Relaxed structures: CoPt2Ni

Films of CoPt2Ni with (11-20) faces were cut to different thicknesses. Each has the bulk's composition, and bare surfaces. The in-plane lattice was held at the bulk's, and all atoms relaxed.

The (11-20) surface of CoPt2Ni (R-3m), 4.0 Å film, spin-polarized, relaxed in r2SCAN:
12
Lattice="8.6716 0.0052 0 -0.8392 4.5885 0 0 0 15.6723" pbc="T T F"
Pt 1.957 1.154 6.544
Pt 5.876 3.439 6.544
Ni 4.336 0.003 6.678
Co -0.42 2.294 6.673
Co 0 0 7.836
Pt 6.3 1.159 7.836
Ni 3.916 2.297 7.836
Pt 1.532 3.434 7.836
Ni 4.336 0.003 8.994
Co -0.42 2.294 8.999
Pt 1.957 1.154 9.128
Pt 5.876 3.439 9.128

The (11-20) surface of CoPt2Ni (R-3m), 4.0 Å film, spin-polarized, relaxed in PBEsol:
12
Lattice="8.576 0 0 -0.8327 4.553 0 0 0 15.6723" pbc="T T F"
Pt 1.913 1.138 6.533
Pt 5.83 3.415 6.533
Ni 4.288 0 6.669
Co -0.416 2.276 6.705
Co 0 0 7.836
Pt 6.213 1.137 7.836
Ni 3.872 2.276 7.836
Pt 1.53 3.416 7.836
Ni 4.288 0 9.003
Co -0.416 2.276 8.968
Pt 1.913 1.138 9.139
Pt 5.83 3.415 9.139

The (11-20) surface of CoPt2Ni (R-3m), 5.3 Å film, spin-polarized, relaxed in r2SCAN:
16
Lattice="8.6716 0.0052 0 -0.8392 4.5885 0 0 0 17.0084" pbc="T T F"
Pt 1.908 1.157 6.516
Pt 5.925 3.437 6.516
Ni 4.336 0.003 6.661
Co -0.42 2.294 6.795
Co 0 0 7.762
Pt 6.26 1.133 7.758
Ni 3.916 2.297 7.776
Pt 1.573 3.461 7.758
Ni 4.336 0.003 9.232
Co -0.42 2.294 9.247
Pt 1.992 1.166 9.251
Pt 5.84 3.427 9.251
Co 0 0 10.214
Ni 3.916 2.297 10.347
Pt 6.344 1.143 10.492
Pt 1.488 3.451 10.492

The (11-20) surface of CoPt2Ni (R-3m), 5.3 Å film, spin-polarized, relaxed in PBEsol:
16
Lattice="8.576 0 0 -0.8327 4.553 0 0 0 17.0084" pbc="T T F"
Pt 1.896 1.144 6.525
Pt 5.847 3.409 6.525
Ni 4.288 0 6.76
Co -0.416 2.276 6.798
Co 0 0 7.792
Pt 6.214 1.133 7.765
Ni 3.872 2.276 7.765
Pt 1.529 3.42 7.765
Ni 4.288 0 9.244
Pt 1.946 1.143 9.244
Co -0.416 2.276 9.216
Pt 5.798 3.41 9.244
Co 0 0 10.21
Ni 3.872 2.276 10.248
Pt 6.263 1.133 10.483
Pt 1.48 3.42 10.483

The (11-20) surface of CoPt2Ni (R-3m), 6.7 Å film, spin-polarized, relaxed in r2SCAN:
20
Lattice="8.6716 0.0052 0 -0.8392 4.5885 0 0 0 18.3445" pbc="T T F"
Pt 1.947 1.185 6.522
Pt 5.885 3.409 6.522
Ni 4.336 0.003 6.658
Co -0.42 2.294 6.788
Co 0 0 7.842
Pt 6.293 1.113 7.752
Ni 3.916 2.297 7.795
Pt 1.539 3.481 7.752
Ni 4.336 0.003 9.172
Pt 1.988 1.188 9.172
Co -0.42 2.294 9.172
Pt 5.844 3.406 9.172
Co 0 0 10.502
Ni 3.916 2.297 10.55
Pt 6.293 1.113 10.593
Pt 1.539 3.481 10.593
Co -0.42 2.294 11.557
Ni 4.336 0.003 11.687
Pt 1.947 1.185 11.823
Pt 5.885 3.409 11.823

The (11-20) surface of CoPt2Ni (R-3m), 6.7 Å film, spin-polarized, relaxed in PBEsol:
20
Lattice="8.576 0 0 -0.8327 4.553 0 0 0 18.3445" pbc="T T F"
Pt 1.898 1.134 6.547
Pt 5.846 3.419 6.547
Ni 4.288 0 6.742
Co -0.416 2.276 6.779
Pt 6.216 1.137 7.766
Ni 3.872 2.276 7.81
Pt 1.527 3.416 7.766
Co 0 0 7.863
Ni 4.288 0 9.172
Pt 1.945 1.14 9.172
Co -0.416 2.276 9.172
Pt 5.798 3.413 9.172
Co 0 0 10.482
Ni 3.872 2.276 10.534
Pt 6.216 1.137 10.579
Pt 1.527 3.416 10.579
Ni 4.288 0 11.602
Co -0.416 2.276 11.566
Pt 1.898 1.134 11.797
Pt 5.846 3.419 11.797

The (11-20) surface of CoPt2Ni (R-3m), 8.0 Å film, spin-polarized, relaxed in r2SCAN:
24
Lattice="8.6716 0.0052 0 -0.8392 4.5885 0 0 0 19.6806" pbc="T T F"
Pt 1.927 1.156 6.515
Pt 5.905 3.437 6.515
Ni 4.336 0.003 6.733
Co -0.42 2.294 6.803
Co 0 0 7.842
Pt 6.285 1.143 7.776
Ni 3.916 2.297 7.829
Pt 1.548 3.451 7.776
Ni 4.336 0.003 9.176
Pt 1.967 1.159 9.154
Pt 5.865 3.435 9.154
Co -0.42 2.294 9.262
Co 0 0 10.419
Pt 6.285 1.141 10.526
Ni 3.916 2.297 10.505
Pt 1.548 3.453 10.526
Co -0.42 2.294 11.838
Ni 4.336 0.003 11.852
Pt 1.967 1.157 11.905
Pt 5.865 3.437 11.905
Co 0 0 12.878
Ni 3.916 2.297 12.948
Pt 6.325 1.143 13.165
Pt 1.508 3.451 13.165

The (11-20) surface of CoPt2Ni (R-3m), 8.0 Å film, spin-polarized, relaxed in PBEsol:
24
Lattice="8.576 0 0 -0.8327 4.553 0 0 0 19.6806" pbc="T T F"
Pt 1.904 1.143 6.529
Pt 5.839 3.41 6.529
Ni 4.288 0 6.752
Co -0.416 2.276 6.793
Co 0 0 7.828
Pt 6.22 1.131 7.782
Ni 3.872 2.276 7.844
Pt 1.524 3.422 7.782
Ni 4.288 0 9.206
Pt 1.931 1.134 9.171
Co -0.416 2.276 9.213
Pt 5.812 3.419 9.171
Co 0 0 10.467
Pt 6.229 1.142 10.51
Ni 3.872 2.276 10.475
Pt 1.515 3.411 10.51
Ni 4.288 0 11.836
Pt 1.94 1.145 11.899
Co -0.416 2.276 11.852
Pt 5.803 3.408 11.899
Co 0 0 12.888
Ni 3.872 2.276 12.928
Pt 6.255 1.133 13.152
Pt 1.488 3.42 13.152
